Crystal record: Zn3InFeO6 (Cm)

The starting structure is that of Zn3InGaO6 (R3m), with Ga replaced by Fe.

Method
VASP relaxed the atoms and the lattice in PBE+U, with PBE PAW potentials (O, Fe_pv, Zn, In_d), a 520 eV cutoff, Gaussian smearing of 0.05 eV, U = 5.3 eV on Fe d and 7×4×7 k-points along the computed cell's own vectors. r2SCAN was run once at that geometry, with no U, from the same starting spins. The spins are collinear and spin–orbit coupling is left out, so no moment has an orbital part. An atom's moment is the part within a sphere round it, so the atoms' moments needn't add up to the cell's. In a test, such moments on V to Ni lay typically 0.2 to 0.4 μB from measured ordered moments. In a test, a search of spin orders like the one below ended with antiparallel spins for three in four known antiferromagnets, and with parallel ones for seven in eight ferromagnets.

Computing times, on virtual CPUs of a shared Intel Xeon server
Method | k-points | Work | Runs | Total CPU time
PBE+U (VASP) | 7×4×7 | 1 cell of 22 atoms, relaxed | 8 | 16 h
r2SCAN (VASP) | 7×4×7 | 1 cell of 22 atoms, fixed geometry | 1 | 3.7 h
A total includes any relaxation, mostly from another method's geometry, and further runs for band edges, spin states, other properties or references, whose cells and meshes can differ.

The relaxed crystal lies within 0.1 Å of the higher symmetry R3m. In a test of crystals so near a higher symmetry, about one in twenty had stopped over 1 meV per atom short of its minimum. The PBE+U formation energy is against the pure elements, each relaxed by the same method but with no U on Fe. It includes the fitted corrections of Wang et al. (2021) that the Materials Project uses: −0.687 eV for each O and −2.256 eV for each Fe. In a test on known compounds, such values lay typically 0.05 eV per atom from measured enthalpies, and over 0.18 in one case of ten. It doesn't show whether the crystal is stable against other compounds.

Structure
The crystal is monoclinic (Cm). Its 22-atom cell in extended XYZ format, in Å:
22
Lattice="-3.3434 0 0 0 -5.792 0.0001 1.6717 0.9651 14.0978" pbc="T T T"
O 0 -0.001 3.648
O 0 -1.931 10.347
O 0 -1.932 6.265
O 0 -0.01 8.304
O 0 0.001 12.955
O 0 -1.93 1.044
O -1.672 -2.897 3.649
O -1.672 -4.827 10.347
O -1.672 -4.828 6.265
O -1.672 -2.906 8.304
O -1.672 -2.895 12.955
O -1.672 -4.826 1.044
Fe 0 -1.918 8.312
Fe -1.672 -4.814 8.312
Zn 0 -1.932 3.037
Zn 0 0 10.972
Zn 0 -0.002 5.652
Zn -1.672 -4.828 3.037
Zn -1.672 -2.896 10.972
Zn -1.672 -2.898 5.652
In 0 -1.93 14.053
In -1.672 -4.826 14.053

Spin moments in μB, in the same order of atoms:
PBE+U: 0.00 0.09 0.08 −0.07 0.00 0.00 0.00 −0.09 −0.08 0.07 0.00 0.00 4.22 −4.22 0.00 0.00 0.00 0.00 0.00 0.00 0.00 0.00
r2SCAN: 0.00 0.10 0.10 −0.09 0.00 0.00 0.00 −0.10 −0.10 0.09 0.00 0.00 3.98 −3.98 0.00 0.00 0.00 0.00 0.00 0.00 0.00 0.00

Results
Net spin moment of the 22-atom cell: PBE+U gives 0.00 μB, r2SCAN gives 0.00 μB
Formation energy: PBE+U gives −1.808 eV/atom
Volume: PBE+U gives 12.41 Å³ per atom

In PBE+U the state given has antiparallel spins that cancel, and a gap at the computed k-points. Its spins started with sizes of 5 μB on Fe. The cell was doubled to hold this order. The crystal was first relaxed from a start with parallel spins, and two other patterns of signs were then tried at that geometry. The lower lay 163 meV per atom of Fe below the first state, so it was relaxed in its turn and is the one given. The first had parallel spins, with a net moment of 10.00 μB for this cell. An order that wasn't tried may lie lower. The relaxation kept the symmetry of the atoms and their starting spins. Any distortions of under 0.02 Å were then averaged out. The crystal started in the space group R3m and ended in Cm. That change may belong to this one state at 0 K, and need not be seen in a sample.